Relaxed structures: Ba2SrH3O3Br3

A uniaxial stress strained Ba2SrH3O3Br3 along [11-20]. Positive strain is tensile. Indices refer to the conventional cell of the ordered crystal (R3). The atoms and the rest of the lattice relaxed, so that the only stress is the imposed one.

Ba2SrH3O3Br3 (R3), relaxed in BEEF-vdW (VASP):
{"group": "R3", "cell": {"a": 7.655, "c": 16.08}, "sites": [["Ba", "3a", 0, 0, 0.0169], ["Ba", "3a", 0, 0, 0.6804], ["Br", "9b", 0.0044, 0.6761, 0.8676], ["H", "9b", 0.0045, 0.2977, 0.4341], ["O", "9b", 0.0013, 0.3093, 0.3741], ["Sr", "3a", 0, 0, 0.3205]]}

Ba2SrH3O3Br3 (R3), relaxed in optB88-vdW (CP2K):
{"group": "R3", "cell": {"a": 7.63, "c": 15.408}, "sites": [["Ba", "3a", 0, 0, 0.0184], ["Ba", "3a", 0, 0, 0.6806], ["Br", "9b", 0.0036, 0.6586, 0.5294], ["H", "9b", 0.005, 0.2983, 0.4377], ["O", "9b", 0.0013, 0.308, 0.374], ["Sr", "3a", 0, 0, 0.3227]]}

Ba2SrH3O3Br3 (R3), -1% uniaxial strain along [11-20], relaxed in r2SCAN (our DFT code):
12
Lattice="3.7277 2.1981 -5.1254 -0.0215 -4.3952 -5.1405 -3.7704 2.1981 -5.1565" pbc="T T T"
Ba -0.033 0.001 -10.532
Br -1.346 -2.247 -8.185
Br 2.518 -0.021 -8.171
Br -1.298 2.27 -8.189
H 1.115 -1.952 -6.715
H -2.257 -0.027 -6.735
H 1.064 1.98 -6.714
O 1.14 -2.036 -5.752
O -2.342 -0.007 -5.772
O 1.123 2.044 -5.751
Sr -0.015 -0.001 -4.988
Ba 0.008 0.001 -0.302

Ba2SrH3O3Br3 (R3), -1% uniaxial strain along [11-20], relaxed in PBEsol (our DFT code):
12
Lattice="3.6763 2.1681 -5.073 -0.0216 -4.3348 -5.0882 -3.7195 2.168 -5.1045" pbc="T T T"
Ba -0.034 0.001 -10.418
Br -1.338 -2.202 -8.092
Br 2.476 -0.036 -8.079
Br -1.265 2.24 -8.095
H 1.096 -1.906 -6.67
H -2.21 -0.032 -6.69
H 1.034 1.94 -6.669
O 1.122 -2.006 -5.695
O -2.309 -0.005 -5.715
O 1.108 2.013 -5.694
Sr -0.016 -0.001 -4.906
Ba 0.008 0.001 -0.292

Ba2SrH3O3Br3 (R3), -1% uniaxial strain along [11-20], relaxed in BEEF-vdW (VASP):
12
Lattice="3.7587 2.2218 -5.3529 -0.0308 -4.4421 -5.375 -3.8199 2.2216 -5.3982" pbc="T T T"
Ba -0.051 0 -10.973
Br -1.386 -2.25 -8.621
Br 2.507 -0.034 -8.607
Br -1.32 2.284 -8.623
H 1.112 -1.947 -6.991
H -2.261 -0.026 -7.015
H 1.058 1.976 -6.991
O -2.371 -0.006 -6.052
O 1.142 -2.049 -6.027
O 1.125 2.057 -6.027
Sr -0.027 0 -5.157
Ba 0.009 0.002 -0.272

Ba2SrH3O3Br3 (R3), -1% uniaxial strain along [11-20], relaxed in optB88-vdW (CP2K):
12
Lattice="3.7546 2.2145 -5.1366 -0.0221 -4.4272 -5.1519 -3.7985 2.2143 -5.1685" pbc="T T T"
Ba -0.035 0.003 -10.522
Br -1.361 -2.267 -8.188
Br 2.547 -0.024 -8.172
Br -1.306 2.296 -8.194
H 1.115 -1.942 -6.758
H -2.245 -0.031 -6.78
H 1.049 1.975 -6.758
O 1.138 -2.036 -5.775
O -2.341 -0.006 -5.798
O 1.116 2.043 -5.776
Sr -0.016 -0.001 -4.971
Ba 0.006 0 -0.288

Ba2SrH3O3Br3 (R3), +1% uniaxial strain along [11-20], relaxed in r2SCAN (our DFT code):
12
Lattice="3.845 2.1751 -5.1251 0.0202 -4.3515 -5.1107 -3.8047 2.1751 -5.0952" pbc="T T T"
Ba 0.031 -0.001 -10.466
Br -1.284 -2.222 -8.127
Br 2.664 -0.021 -8.14
Br -1.259 2.242 -8.123
H 1.197 -1.944 -6.689
H -2.274 -0.03 -6.67
H 1.151 1.972 -6.69
O 1.218 -2.017 -5.725
O -2.349 -0.011 -5.706
O 1.204 2.027 -5.726
Sr 0.014 0.001 -4.985
Ba -0.007 -0.001 -0.299

Ba2SrH3O3Br3 (R3), +1% uniaxial strain along [11-20], relaxed in PBEsol (our DFT code):
12
Lattice="3.7939 2.1453 -5.0723 0.0213 -4.2919 -5.0571 -3.7513 2.1453 -5.0407" pbc="T T T"
Ba 0.033 -0.001 -10.349
Br -1.272 -2.18 -8.031
Br 2.625 -0.034 -8.044
Br -1.224 2.212 -8.028
H 1.179 -1.903 -6.642
H -2.227 -0.035 -6.623
H 1.125 1.936 -6.643
O 1.202 -1.99 -5.666
O 1.19 1.999 -5.667
O -2.314 -0.01 -5.647
Sr 0.015 0.001 -4.905
Ba -0.008 -0.001 -0.288

Ba2SrH3O3Br3 (R3), +1% uniaxial strain along [11-20], relaxed in BEEF-vdW (VASP):
12
Lattice="3.893 2.1982 -5.3659 0.0272 -4.3982 -5.3461 -3.8386 2.1982 -5.3248" pbc="T T T"
Ba 0.044 -0.001 -10.91
Br -1.282 -2.229 -8.563
Br 2.695 -0.032 -8.575
Br -1.235 2.259 -8.561
H 1.198 -1.941 -6.969
H 1.15 1.971 -6.969
H -2.265 -0.032 -6.947
O 1.232 -2.035 -6.004
O -2.358 -0.012 -5.982
O 1.218 2.044 -6.004
Sr 0.023 0 -5.151
Ba -0.009 -0.002 -0.271

Ba2SrH3O3Br3 (R3), +1% uniaxial strain along [11-20], relaxed in optB88-vdW (CP2K):
12
Lattice="3.8735 2.1924 -5.1354 0.021 -4.3836 -5.1194 -3.8321 2.1928 -5.1048" pbc="T T T"
Ba 0.033 0.001 -10.45
Br -1.299 -2.244 -8.125
Br 2.689 -0.02 -8.141
Br -1.271 2.265 -8.122
H 1.2 -1.938 -6.734
H -2.272 -0.031 -6.711
H 1.147 1.97 -6.729
O 1.222 -2.019 -5.751
O -2.351 -0.007 -5.727
O 1.208 2.029 -5.746
Sr 0.015 0 -4.974
Ba -0.007 0.001 -0.278

Ba2SrH3O3Br3 (R3), +2% uniaxial strain along [11-20], relaxed in r2SCAN (our DFT code):
12
Lattice="3.9019 2.1643 -5.1247 0.039 -4.3311 -5.0966 -3.8234 2.164 -5.0661" pbc="T T T"
Ba 0.059 -0.003 -10.435
Br -1.254 -2.211 -8.1
Br 2.734 -0.02 -8.126
Br -1.241 2.226 -8.092
H 1.236 -1.942 -6.676
H 1.194 1.97 -6.677
H -2.286 -0.031 -6.639
O 1.254 -2.009 -5.712
O -2.355 -0.014 -5.674
O 1.242 2.02 -5.713
Sr 0.025 0.001 -4.987
Ba -0.015 -0.001 -0.296

Ba2SrH3O3Br3 (R3), +2% uniaxial strain along [11-20], relaxed in PBEsol (our DFT code):
12
Lattice="3.8522 2.1342 -5.0733 0.0421 -4.271 -5.0428 -3.7677 2.134 -5.0099" pbc="T T T"
Ba 0.064 -0.002 -10.316
Br -1.237 -2.17 -8.004
Br 2.699 -0.032 -8.029
Br -1.203 2.197 -7.997
H 1.218 -1.902 -6.63
H -2.237 -0.036 -6.591
H 1.169 1.934 -6.631
O 1.24 -1.982 -5.654
O 1.229 1.992 -5.655
O -2.318 -0.013 -5.614
Sr 0.03 0.001 -4.907
Ba -0.015 -0.002 -0.284

Ba2SrH3O3Br3 (R3), +2% uniaxial strain along [11-20], relaxed in BEEF-vdW (VASP):
12
Lattice="3.9564 2.1869 -5.3714 0.0521 -4.3778 -5.3333 -3.8518 2.1867 -5.2915" pbc="T T T"
Ba 0.083 -0.002 -10.882
Br 2.781 -0.031 -8.559
Br -1.235 -2.219 -8.537
Br -1.199 2.245 -8.533
H 1.236 -1.94 -6.959
H 1.194 1.969 -6.959
H -2.272 -0.035 -6.915
O 1.272 -2.029 -5.994
O 1.261 2.037 -5.994
O -2.357 -0.015 -5.949
Sr 0.044 0 -5.152
Ba -0.018 -0.003 -0.269

Ba2SrH3O3Br3 (R3), +2% uniaxial strain along [11-20], relaxed in optB88-vdW (CP2K):
12
Lattice="3.9316 2.1818 -5.1352 0.0407 -4.3628 -5.1046 -3.8502 2.1817 -5.0746" pbc="T T T"
Ba 0.064 -0.001 -10.417
Br -1.271 -2.232 -8.096
Br 2.759 -0.018 -8.127
Br -1.254 2.249 -8.089
H 1.243 -1.935 -6.723
H -2.285 -0.032 -6.677
H 1.191 1.968 -6.716
O 1.264 -2.01 -5.739
O -2.358 -0.01 -5.693
O 1.248 2.022 -5.732
Sr 0.028 0.001 -4.976
Ba -0.013 0.001 -0.276

Ba2SrH3O3Br3 (R3), +2% uniaxial strain along [11-20], other dimensions held, relaxed in r2SCAN (our DFT code):
12
Lattice="3.8627 2.1864 -5.1249 0 -4.3728 -5.1249 -3.8627 2.1864 -5.1249" pbc="T T T"
Ba -0.017 0 -10.497
Br -1.332 -2.236 -8.162
Br 2.658 -0.015 -8.157
Br -1.32 2.253 -8.161
H 1.199 -1.964 -6.697
H -2.324 -0.028 -6.687
H 1.156 1.992 -6.699
O 1.208 -2.032 -5.733
O -2.398 -0.012 -5.723
O 1.193 2.043 -5.734
Sr -0.012 0.001 -5.017
Ba -0.013 -0.001 -0.298

Ba2SrH3O3Br3 (R3), +2% uniaxial strain along [11-20], other dimensions held, relaxed in PBEsol (our DFT code):
12
Lattice="3.81 2.1565 -5.0725 0 -4.3131 -5.0725 -3.81 2.1565 -5.0725" pbc="T T T"
Ba -0.017 0 -10.379
Br -1.322 -2.196 -8.07
Br 2.615 -0.026 -8.063
Br -1.292 2.223 -8.068
H 1.183 -1.925 -6.652
H 1.134 1.957 -6.654
H -2.279 -0.033 -6.642
O 1.191 -2.005 -5.676
O -2.366 -0.011 -5.666
O 1.177 2.016 -5.677
Sr -0.012 0.001 -4.941
Ba -0.013 -0.001 -0.284

Ba2SrH3O3Br3 (R3), +2% uniaxial strain along [11-20], other dimensions held, relaxed in BEEF-vdW (VASP):
12
Lattice="3.9041 2.2098 -5.36 0 -4.4196 -5.36 -3.9041 2.2098 -5.36" pbc="T T T"
Ba -0.018 0.001 -10.931
Br -1.345 -2.243 -8.603
Br 2.673 -0.025 -8.591
Br -1.315 2.27 -8.604
H 1.199 -1.964 -6.976
H -2.324 -0.032 -6.967
H 1.152 1.995 -6.978
O 1.217 -2.051 -6.01
O -2.416 -0.012 -6.002
O 1.201 2.062 -6.011
Sr -0.01 0.001 -5.186
Ba -0.014 -0.002 -0.265

Ba2SrH3O3Br3 (R3), +2% uniaxial strain along [11-20], other dimensions held, relaxed in optB88-vdW (CP2K):
12
Lattice="3.891 2.2024 -5.137 0 -4.4048 -5.137 -3.891 2.2024 -5.137" pbc="T T T"
Ba -0.016 0.001 -10.489
Br -1.349 -2.256 -8.166
Br 2.682 -0.017 -8.161
Br -1.334 2.273 -8.165
H 1.198 -1.961 -6.745
H -2.316 -0.03 -6.726
H 1.149 1.99 -6.746
O 1.211 -2.037 -5.761
O 1.195 2.046 -5.762
O -2.396 -0.007 -5.742
Sr -0.009 0 -5.007
Ba -0.014 -0.001 -0.278
